Relaxed structures: Cd4ZnSTeSe3

A uniaxial stress strained Cd4ZnSTeSe3 along [010]. Positive strain is tensile. Indices refer to the conventional cell of the ordered crystal (C2). The atoms and the rest of the lattice relaxed, so that the only stress is the imposed one.

Cd4ZnSTeSe3 (C2), +0.8% uniaxial strain along [010], relaxed in r2SCAN (VASP):
{"group": "C2", "cell": {"a": 6.042, "b": 30.725, "c": 6.05, "beta": 90.15}, "sites": [["Cd", "4c", 0.2282, 0.8551, 0.2494], ["Cd", "4c", 0.2433, 0.7451, 0.7365], ["Cd", "4c", 0.2479, 0.5502, 0.7439], ["Cd", "4c", 0.2484, 0.1427, 0.7564], ["S", "2a", 0, 0.0954, 0], ["S", "2b", 0, 0.5978, 0.5], ["Se", "2a", 0, 0.4997, 0], ["Se", "2a", 0, 0.6948, 0], ["Se", "2a", 0, 0.9111, 0], ["Se", "2b", 0, 0.1932, 0.5], ["Se", "2b", 0, 0.8002, 0.5], ["Se", "2b", 0, 0.9984, 0.5], ["Te", "2a", 0, 0.3003, 0], ["Te", "2b", 0, 0.4099, 0.5], ["Zn", "4c", 0.2429, 0.9565, 0.7627]]}

Cd4ZnSTeSe3 (C2), +0.8% uniaxial strain along [010], relaxed in PBEsol (GPAW):
{"group": "C2", "cell": {"a": 5.983, "b": 30.376, "c": 5.989, "beta": 90.15}, "sites": [["Cd", "4c", 0.229, 0.8548, 0.2495], ["Cd", "4c", 0.2436, 0.7452, 0.7368], ["Cd", "4c", 0.2478, 0.5505, 0.7439], ["Cd", "4c", 0.2484, 0.1428, 0.7564], ["S", "2a", 0, 0.0956, 0], ["S", "2b", 0, 0.5981, 0.5], ["Se", "2a", 0, 0.4999, 0], ["Se", "2a", 0, 0.695, 0], ["Se", "2a", 0, 0.9105, 0], ["Se", "2b", 0, 0.1932, 0.5], ["Se", "2b", 0, 0.8001, 0.5], ["Se", "2b", 0, 0.9986, 0.5], ["Te", "2a", 0, 0.3002, 0], ["Te", "2b", 0, 0.4096, 0.5], ["Zn", "4c", 0.2429, 0.9563, 0.7625]]}

Cd4ZnSTeSe3 (C2), +1.6% uniaxial strain along [010], relaxed in r2SCAN (VASP):
{"group": "C2", "cell": {"a": 6.023, "b": 30.969, "c": 6.03, "beta": 90.15}, "sites": [["Cd", "4c", 0.2282, 0.3551, 0.7496], ["Cd", "4c", 0.2432, 0.2452, 0.2365], ["Cd", "4c", 0.248, 0.0502, 0.2439], ["Cd", "4c", 0.2484, 0.6428, 0.2563], ["S", "2a", 0, 0.0978, 0], ["S", "2b", 0, 0.5954, 0.5], ["Se", "2a", 0, 0.3002, 0], ["Se", "2a", 0, 0.4983, 0], ["Se", "2a", 0, 0.6932, 0], ["Se", "2b", 0, 0.1948, 0.5], ["Se", "2b", 0, 0.411, 0.5], ["Se", "2b", 0, 0.9997, 0.5], ["Te", "2a", 0, 0.9099, 0], ["Te", "2b", 0, 0.8003, 0.5], ["Zn", "4c", 0.2428, 0.4564, 0.263]]}

Cd4ZnSTeSe3 (C2), +1.6% uniaxial strain along [010], relaxed in PBEsol (GPAW):
{"group": "C2", "cell": {"a": 5.963, "b": 30.617, "c": 5.969, "beta": 90.15}, "sites": [["Cd", "4c", 0.229, 0.8548, 0.2496], ["Cd", "4c", 0.2436, 0.7452, 0.7368], ["Cd", "4c", 0.2479, 0.5505, 0.7441], ["Cd", "4c", 0.2484, 0.1429, 0.7563], ["S", "2a", 0, 0.0956, 0], ["S", "2b", 0, 0.598, 0.5], ["Se", "2a", 0, 0.4999, 0], ["Se", "2a", 0, 0.695, 0], ["Se", "2a", 0, 0.9104, 0], ["Se", "2b", 0, 0.1934, 0.5], ["Se", "2b", 0, 0.8001, 0.5], ["Se", "2b", 0, 0.9986, 0.5], ["Te", "2a", 0, 0.3002, 0], ["Te", "2b", 0, 0.4095, 0.5], ["Zn", "4c", 0.2428, 0.9562, 0.7625]]}

Cd4ZnSTeSe3 (C2), +2.4% uniaxial strain along [010], relaxed in r2SCAN (VASP):
{"group": "C2", "cell": {"a": 6.003, "b": 31.213, "c": 6.01, "beta": 90.16}, "sites": [["Cd", "4c", 0.2282, 0.8551, 0.2497], ["Cd", "4c", 0.2432, 0.7452, 0.7366], ["Cd", "4c", 0.248, 0.5501, 0.744], ["Cd", "4c", 0.2484, 0.1429, 0.7561], ["S", "2a", 0, 0.0955, 0], ["S", "2b", 0, 0.5978, 0.5], ["Se", "2a", 0, 0.4996, 0], ["Se", "2a", 0, 0.6949, 0], ["Se", "2a", 0, 0.9109, 0], ["Se", "2b", 0, 0.1934, 0.5], ["Se", "2b", 0, 0.8002, 0.5], ["Se", "2b", 0, 0.9983, 0.5], ["Te", "2a", 0, 0.3003, 0], ["Te", "2b", 0, 0.4098, 0.5], ["Zn", "4c", 0.2427, 0.9563, 0.7631]]}

Cd4ZnSTeSe3 (C2), +2.4% uniaxial strain along [010], relaxed in PBEsol (GPAW):
{"group": "C2", "cell": {"a": 5.944, "b": 30.858, "c": 5.95, "beta": 90.15}, "sites": [["Cd", "4c", 0.2289, 0.8548, 0.2496], ["Cd", "4c", 0.2435, 0.7453, 0.7369], ["Cd", "4c", 0.2479, 0.5504, 0.7442], ["Cd", "4c", 0.2484, 0.143, 0.7562], ["S", "2a", 0, 0.0957, 0], ["S", "2b", 0, 0.598, 0.5], ["Se", "2a", 0, 0.4998, 0], ["Se", "2a", 0, 0.6951, 0], ["Se", "2a", 0, 0.9104, 0], ["Se", "2b", 0, 0.1935, 0.5], ["Se", "2b", 0, 0.8001, 0.5], ["Se", "2b", 0, 0.9986, 0.5], ["Te", "2a", 0, 0.3002, 0], ["Te", "2b", 0, 0.4094, 0.5], ["Zn", "4c", 0.2427, 0.9561, 0.7625]]}

Cd4ZnSTeSe3 (C2), +2.4% uniaxial strain along [010], other dimensions held, relaxed in r2SCAN (VASP):
{"group": "C2", "cell": {"a": 6.062, "b": 31.213, "c": 6.069, "beta": 90.16}, "sites": [["Cd", "4c", 0.2286, 0.855, 0.2497], ["Cd", "4c", 0.2431, 0.7452, 0.737], ["Cd", "4c", 0.248, 0.5502, 0.7447], ["Cd", "4c", 0.2484, 0.1429, 0.7555], ["S", "2a", 0, 0.0956, 0], ["S", "2b", 0, 0.5977, 0.5], ["Se", "2a", 0, 0.4996, 0], ["Se", "2a", 0, 0.6948, 0], ["Se", "2a", 0, 0.9109, 0], ["Se", "2b", 0, 0.1934, 0.5], ["Se", "2b", 0, 0.8002, 0.5], ["Se", "2b", 0, 0.9985, 0.5], ["Te", "2a", 0, 0.3003, 0], ["Te", "2b", 0, 0.4098, 0.5], ["Zn", "4c", 0.2427, 0.9564, 0.7624]]}

Cd4ZnSTeSe3 (C2), +2.4% uniaxial strain along [010], other dimensions held, relaxed in PBEsol (GPAW):
{"group": "C2", "cell": {"a": 6.003, "b": 30.858, "c": 6.008, "beta": 90.15}, "sites": [["Cd", "4c", 0.2295, 0.8547, 0.2498], ["Cd", "4c", 0.2434, 0.7453, 0.7374], ["Cd", "4c", 0.2479, 0.5505, 0.7447], ["Cd", "4c", 0.2484, 0.143, 0.7556], ["S", "2a", 0, 0.0958, 0], ["S", "2b", 0, 0.5979, 0.5], ["Se", "2a", 0, 0.4998, 0], ["Se", "2a", 0, 0.6949, 0], ["Se", "2a", 0, 0.9103, 0], ["Se", "2b", 0, 0.1935, 0.5], ["Se", "2b", 0, 0.8001, 0.5], ["Se", "2b", 0, 0.9987, 0.5], ["Te", "2a", 0, 0.3002, 0], ["Te", "2b", 0, 0.4094, 0.5], ["Zn", "4c", 0.2426, 0.9562, 0.7623]]}
